Tetragonal Ti2TaWRu4 from first principles

This crystal was derived from Ti2TaNbRu4 (P4/mmm; itself made from NbRu by substitution) by replacing Nb by W.

Method
The geometry is from r2SCAN (VASP, 450 eV cutoff) under symmetry constraints. Values from PBE (VASP) and the machine-learned potential PET-OMat-S follow a separate relaxation.

Computing times, on virtual CPUs of a shared server
Method | k-points | One run
r2SCAN (VASP) | 8×8×6 | not given
r2SCAN (GPAW) | 8×8×6 | 3.3 min on 8 CPUs
PBE (VASP) | 8×8×6 | not given
TPSS (Quantum ESPRESSO) | 8×8×6 | not given
PET-OMat-S | n/a | under 1 s on 1 CPU
One run is the wall time to compute the 8-atom cell from scratch, at fixed geometry with those k-points, plus any analysis of its bands, orbitals and charges, which differs between methods.

A machine-learned potential finds that this structure, once disturbed, distorts and gains at least 17 meV per atom. The density of states is a broadened average over interpolated bands, and can be 20% or more from the value at the Fermi level itself.

Structure
The crystal is tetragonal (P4/mmm). Its primitive cell in extended XYZ format, in Å:
8
Lattice="3.1202 0 3.1202 3.1202 0 -3.1202 0 6.1346 0" pbc="T T T"
Ti 0 0 0
Ti 0 3.067 0
W 3.12 3.067 0
Ru 1.56 4.601 1.56
Ru 1.56 4.601 -1.56
Ru 1.56 1.534 1.56
Ru 1.56 1.534 -1.56
Ta 3.12 0 0

Properties
Property | Method and value
Formation energy (eV/atom) | r2SCAN gives −0.402, PBE gives −0.350, PET-OMat-S gives −0.350
Volume per atom (Å³) | r2SCAN gives 14.93, PBE gives 15.13, PET-OMat-S gives 15.10
Bulk modulus (GPa) | PET-OMat-S gives 232
Density of states at E_F (states/eV per atom) | r2SCAN gives 1.15, PBE gives 1.25

It has no band gap in r2SCAN.

Stability
At 0 K, PET-OMat-S finds it unstable, with imaginary vibration in a supercell of 64 atoms (down to 65i cm⁻¹).